Relaxed structures: NbN

In NbN, one N atom in 18 was replaced by C, O or Cl. All runs used one cell of 36 atoms, in which the atoms and the lattice relaxed.

NbN (P-3m1), relaxed in r2SCAN (VASP):
{"group": "P-3m1", "cell": {"a": 2.925, "c": 5.849}, "sites": [["N", "2d", "1/3", "2/3", 0.2498], ["Nb", "1a", 0, 0, 0], ["Nb", "1b", 0, 0, 0.5]]}

NbN (P-3m1), relaxed in PBEsol (Quantum ESPRESSO):
{"group": "P-3m1", "cell": {"a": 2.904, "c": 5.814}, "sites": [["N", "2d", "1/3", "2/3", 0.2499], ["Nb", "1a", 0, 0, 0], ["Nb", "1b", 0, 0, 0.5]]}

C substituting for N in NbN (P-3m1), 1 in 18, relaxed in r2SCAN (VASP):
{"group": "R3m", "cell": {"a": 8.802, "c": 17.523}, "sites": [["C", "3a", 0, 0, 0.6388], ["N", "3a", 0, 0, 0.3054], ["N", "3a", 0, 0, 0.9724], ["N", "9b", 0.2209, 0.1104, 0.8046], ["N", "9b", 0.2211, 0.1105, 0.1395], ["N", "9b", 0.2222, 0.4444, 0.1392], ["N", "18c", 0.0016, 0.3336, 0.9722], ["Nb", "9b", 0.1106, 0.5553, 0.2224], ["Nb", "9b", 0.1106, 0.2213, 0.3888], ["Nb", "9b", 0.1106, 0.5553, 0.3886], ["Nb", "9b", 0.1106, 0.2213, 0.8888], ["Nb", "9b", 0.1109, 0.2218, 0.0557], ["Nb", "9b", 0.1109, 0.2219, 0.2224]]}

C substituting for N in NbN (P-3m1), 1 in 18, relaxed in PBEsol (Quantum ESPRESSO):
{"group": "R3m", "cell": {"a": 8.737, "c": 17.42}, "sites": [["C", "3a", 0, 0, 0.6388], ["N", "3a", 0, 0, 0.3054], ["N", "3a", 0, 0, 0.9724], ["N", "9b", 0.2208, 0.1104, 0.8047], ["N", "9b", 0.2209, 0.1105, 0.1395], ["N", "9b", 0.2222, 0.4444, 0.1392], ["N", "18c", 0.0014, 0.3335, 0.9722], ["Nb", "9b", 0.1104, 0.5552, 0.2223], ["Nb", "9b", 0.1106, 0.5553, 0.3887], ["Nb", "9b", 0.1108, 0.2216, 0.3887], ["Nb", "9b", 0.1108, 0.2217, 0.8889], ["Nb", "9b", 0.111, 0.222, 0.2224], ["Nb", "9b", 0.111, 0.2221, 0.0557]]}

O substituting for N in NbN (P-3m1), 1 in 18, relaxed in r2SCAN (VASP):
{"group": "R3m", "cell": {"a": 8.764, "c": 17.595}, "sites": [["N", "3a", 0, 0, 0.3053], ["N", "3a", 0, 0, 0.9723], ["N", "9b", 0.2216, 0.4432, 0.4727], ["N", "9b", 0.2219, 0.4438, 0.8055], ["N", "9b", 0.2222, 0.4443, 0.1386], ["N", "18c", 0.0005, 0.3318, 0.6389], ["Nb", "9b", 0.1068, 0.5534, 0.3902], ["Nb", "9b", 0.1071, 0.5536, 0.2209], ["Nb", "9b", 0.1099, 0.555, 0.8888], ["Nb", "9b", 0.1105, 0.5553, 0.7222], ["Nb", "9b", 0.111, 0.5555, 0.0554], ["Nb", "9b", 0.111, 0.5555, 0.5559], ["O", "3a", 0, 0, 0.639]]}

O substituting for N in NbN (P-3m1), 1 in 18, relaxed in PBEsol (Quantum ESPRESSO):
{"group": "R3m", "cell": {"a": 8.701, "c": 17.484}, "sites": [["N", "3a", 0, 0, 0.3054], ["N", "3a", 0, 0, 0.9723], ["N", "9b", 0.2216, 0.4432, 0.4728], ["N", "9b", 0.2218, 0.4436, 0.8054], ["N", "9b", 0.2222, 0.4443, 0.1386], ["N", "18c", 0.0005, 0.332, 0.6389], ["Nb", "9b", 0.1074, 0.5537, 0.3901], ["Nb", "9b", 0.1077, 0.5539, 0.221], ["Nb", "9b", 0.1103, 0.5552, 0.8888], ["Nb", "9b", 0.1108, 0.5554, 0.7222], ["Nb", "9b", 0.111, 0.5555, 0.0554], ["Nb", "9b", 0.1111, 0.5555, 0.5559], ["O", "3a", 0, 0, 0.639]]}

Cl substituting for N in NbN (P-3m1), 1 in 18, relaxed in r2SCAN (VASP):
{"group": "R3m", "cell": {"a": 8.842, "c": 17.717}, "sites": [["Cl", "3a", 0, 0, 0.6408], ["N", "3a", 0, 0, 0.3031], ["N", "3a", 0, 0, 0.9726], ["N", "9b", 0.2193, 0.1097, 0.1422], ["N", "9b", 0.2218, 0.4435, 0.1379], ["N", "9b", 0.2222, 0.4444, 0.4699], ["N", "18c", 0.0007, 0.3325, 0.9724], ["Nb", "9b", 0.0874, 0.5437, 0.3934], ["Nb", "9b", 0.0947, 0.5473, 0.2168], ["Nb", "9b", 0.1055, 0.5528, 0.8895], ["Nb", "9b", 0.109, 0.218, 0.3875], ["Nb", "9b", 0.1094, 0.2188, 0.8898], ["Nb", "9b", 0.1109, 0.2218, 0.0561]]}

Cl substituting for N in NbN (P-3m1), 1 in 18, relaxed in PBEsol (Quantum ESPRESSO):
{"group": "R3m", "cell": {"a": 8.764, "c": 17.617}, "sites": [["Cl", "3a", 0, 0, 0.6394], ["N", "3a", 0, 0, 0.3048], ["N", "3a", 0, 0, 0.9724], ["N", "9b", 0.2196, 0.1098, 0.1409], ["N", "9b", 0.2215, 0.1107, 0.8046], ["N", "9b", 0.2217, 0.4434, 0.1377], ["N", "18c", 0.0007, 0.3323, 0.9723], ["Nb", "9b", 0.095, 0.5475, 0.3934], ["Nb", "9b", 0.0977, 0.5488, 0.2172], ["Nb", "9b", 0.1093, 0.5546, 0.8892], ["Nb", "9b", 0.1103, 0.2206, 0.89], ["Nb", "9b", 0.1104, 0.2207, 0.3877], ["Nb", "9b", 0.111, 0.2219, 0.0558]]}
